Computed properties of Ni3GeS4 (Pc)

Ni3GeS4 was derived from Ni3GeS4 (I-42m) by rearranging the Ni and Ge atoms into a pattern of space group Pc.

Our DFT code relaxed the cell in r2SCAN, with our DFT code's soft PAW datasets, plane waves to 500 eV, Gaussian smearing of 0.1 eV. A copy was also relaxed with PBEsol (our DFT code) and the machine-learned potential PET-OMat-S.

Computing times, on virtual CPUs of a shared Intel Xeon server
Method | k-points | One run
r2SCAN (our DFT code) | 6×6×5 | 4.2 min on 2 CPUs
r2SCAN (VASP) | 6×6×5 | not given
PBEsol (our DFT code) | 6×6×5 | 5.8 min on 1 CPU
r2SCAN-L (VASP) | 6×6×5 | not given
r2SCAN (our DFT code, second run) | 6×6×5 | 2.7 min on 2 CPUs
HSE06 (our DFT code) | 6×6×5 | 3.6 min on 12 CPUs
PET-OMat-S | n/a | under 1 s on 1 CPU
PBEsol+DMFT (w2dynamics) | 6×6×6 | not given
One run is the wall time to compute the 16-atom cell from scratch, at fixed geometry with those k-points, plus any analysis of its bands, orbitals and charges, which differs between methods. DMFT's k-points and times are for primitive cells, which can have fewer atoms, and one run covers its bands and all the iterations of its loop.

The properties listed below are for a state with no moment on Ni. The formation energy's elemental references include the S8 molecule. The density of states is a broadened average over interpolated bands, and can be 20% or more from the value at the Fermi level itself.

The crystal is monoclinic (Pc). Its primitive cell in fractional coordinates:
a, b, c = 6.128, 6.222, 7.302 Å; α, β, γ = 90°, 90°, 69.5°
S 0.634 0.11 0.9845
S 0.1508 0.5828 0.4979
S 0.5923 0.6049 0.7888
S 0.1316 0.121 0.2414
S 0.0923 0.6049 0.9612
S 0.6316 0.121 0.5085
S 0.134 0.11 0.7655
S 0.6508 0.5828 0.2521
Ni 0.0183 0.9588 0.0126
Ni 0.541 0.5016 0.5247
Ni 0.5183 0.9588 0.7374
Ni 0.041 0.5016 0.2253
Ni 0.9484 0.4947 0.7234
Ni 0.4484 0.4947 0.0266
Ge 0.5332 0.9674 0.24
Ge 0.0332 0.9674 0.51

Property | r2SCAN | PBEsol | PET-OMat-S
Formation energy (eV/atom) | −0.384 | −0.387 | −0.315
Volume per atom (Å³) | 16.30 | 15.94 | 16.94
Bulk modulus (GPa) | n/a | n/a | 65
Density of states within 0.4 eV of E_F (states/eV per atom) | 0.61 | 0.62 | n/a

It has no band gap in r2SCAN, and the states at the Fermi level are mainly Ni d. Dynamical mean-field theory (PBEsol+DMFT in w2dynamics; U = 8.5 eV and J = 0.93 eV on Ni d; a static U of 3 eV on S p) describes the paramagnet at 600 K. Such results depend on U and J, and some true Mott insulators stay metals. The paramagnet is a Fermi liquid. It has a mass enhancement of 1.8 and no large unscreened d moment.

At 0 K, PET-OMat-S finds no imaginary vibration in a supercell of 64 atoms. In r2SCAN another ordering, of space group Fmm2, lies 24 meV/atom lower.